Relaxed structures: PdNiSi2

In PdNiSi2, every Pd atom was replaced by Ru or Pt. Each began in the structure of PdNiSi2, and the atoms and the lattice relaxed within its symmetry.

PdNiSi2 (Pmn21), relaxed in PBEsol (CP2K):
{"group": "Pmn2_1", "cell": {"a": 3.411, "b": 5.384, "c": 5.83}, "sites": [["Ni", "2a", 0, 0.2555, 0.6919], ["Pd", "2a", 0, 0.7611, 0.8153], ["Si", "2a", 0, 0.4326, 0.0778], ["Si", "2a", 0, 0.9188, 0.415]]}

RuNiSi2 (Pmn21), relaxed in PBEsol (CP2K):
{"group": "Pmn2_1", "cell": {"a": 3.032, "b": 5.436, "c": 6.187}, "sites": [["Ni", "2a", 0, 0.2524, 0.6992], ["Ru", "2a", 0, 0.755, 0.8033], ["Si", "2a", 0, 0.4401, 0.059], ["Si", "2a", 0, 0.9312, 0.4385]]}

PtNiSi2 (Pmn21), relaxed in PBE (VASP):
{"group": "Pmn2_1", "cell": {"a": 3.512, "b": 5.405, "c": 5.85}, "sites": [["Ni", "2a", 0, 0.2519, 0.6941], ["Pt", "2a", 0, 0.7561, 0.8135], ["Si", "2a", 0, 0.4267, 0.0789], ["Si", "2a", 0, 0.9229, 0.4135]]}

PtNiSi2 (Pmn21), relaxed in PBEsol (CP2K):
{"group": "Pmn2_1", "cell": {"a": 3.514, "b": 5.348, "c": 5.766}, "sites": [["Ni", "2a", 0, 0.2539, 0.6922], ["Pt", "2a", 0, 0.7584, 0.8146], ["Si", "2a", 0, 0.4283, 0.0833], ["Si", "2a", 0, 0.9218, 0.41]]}
